Relaxed structures: LiTlBr2Cl2

In LiTlBr2Cl2, every Li atom was replaced by Na or Ag. Each began in the structure of LiTlBr2Cl2, and the atoms and the lattice relaxed within its symmetry.

LiTlBr2Cl2 (Cm), relaxed in HSE06+D3 (VASP):
{"group": "Cm", "cell": {"a": 13.875, "b": 3.981, "c": 6.547, "beta": 116.69}, "sites": [["Br", "2a", 0.3707, 0.5, 0.1905], ["Br", "2a", 0.3833, 0, 0.7181], ["Cl", "2a", 0.1128, 0.5, 0.2951], ["Cl", "2a", 0.118, 0, 0.7818], ["Li", "2a", 0.0184, 0, 0.0187], ["Tl", "2a", 0.4968, 0, 0.4958]]}

LiTlBr2Cl2 (Cm), relaxed in rev-vdW-DF2 (VASP):
{"group": "Cm", "cell": {"a": 13.55, "b": 3.968, "c": 6.573, "beta": 117.23}, "sites": [["Br", "2a", 0.3631, 0.5, 0.1819], ["Br", "2a", 0.3781, 0, 0.7209], ["Cl", "2a", 0.1179, 0.5, 0.2932], ["Cl", "2a", 0.1245, 0, 0.7874], ["Li", "2a", 0.0206, 0, 0.0216], ["Tl", "2a", 0.4958, 0, 0.495]]}

LiTlBr2Cl2 (Cm), relaxed in r2SCAN+D3(BJ) (VASP):
{"group": "Cm", "cell": {"a": 13.58, "b": 3.944, "c": 6.528, "beta": 117.02}, "sites": [["Br", "2a", 0.3657, 0.5, 0.1863], ["Br", "2a", 0.3801, 0, 0.7201], ["Cl", "2a", 0.1163, 0.5, 0.2927], ["Cl", "2a", 0.1231, 0, 0.7867], ["Li", "2a", 0.0176, 0, 0.0179], ["Tl", "2a", 0.4972, 0, 0.4962]]}

NaTlBr2Cl2 (Cm), relaxed in rev-vdW-DF2 (VASP):
{"group": "Cm", "cell": {"a": 13.582, "b": 4.09, "c": 7.009, "beta": 118.88}, "sites": [["Br", "2a", 0.3584, 0.5, 0.1958], ["Br", "2a", 0.3764, 0, 0.7027], ["Cl", "2a", 0.1212, 0.5, 0.3219], ["Cl", "2a", 0.1262, 0, 0.7628], ["Na", "2a", 0.0237, 0, 0.0229], ["Tl", "2a", 0.4941, 0, 0.4939]]}

NaTlBr2Cl2 (Cm), relaxed in r2SCAN+D3(BJ) (VASP):
{"group": "Cm", "cell": {"a": 13.619, "b": 4.058, "c": 6.948, "beta": 118.69}, "sites": [["Br", "2a", 0.3608, 0.5, 0.1977], ["Br", "2a", 0.3782, 0, 0.7029], ["Cl", "2a", 0.1193, 0.5, 0.3215], ["Cl", "2a", 0.1242, 0, 0.7616], ["Na", "2a", 0.0231, 0, 0.022], ["Tl", "2a", 0.4943, 0, 0.4942]]}

AgTlBr2Cl2 (Cm), relaxed in rev-vdW-DF2 (VASP):
{"group": "Cm", "cell": {"a": 13.402, "b": 4.044, "c": 6.893, "beta": 118.73}, "sites": [["Ag", "2a", 0.0184, 0, 0.0158], ["Br", "2a", 0.3581, 0.5, 0.1935], ["Br", "2a", 0.376, 0, 0.7093], ["Cl", "2a", 0.1225, 0.5, 0.3116], ["Cl", "2a", 0.1291, 0, 0.7746], ["Tl", "2a", 0.496, 0, 0.4952]]}

AgTlBr2Cl2 (Cm), relaxed in r2SCAN+D3(BJ) (VASP):
{"group": "Cm", "cell": {"a": 13.499, "b": 4.019, "c": 6.864, "beta": 118.55}, "sites": [["Ag", "2a", 0.0199, 0, 0.0173], ["Br", "2a", 0.3604, 0.5, 0.196], ["Br", "2a", 0.3779, 0, 0.7078], ["Cl", "2a", 0.1204, 0.5, 0.3145], ["Cl", "2a", 0.1261, 0, 0.7696], ["Tl", "2a", 0.4954, 0, 0.4947]]}
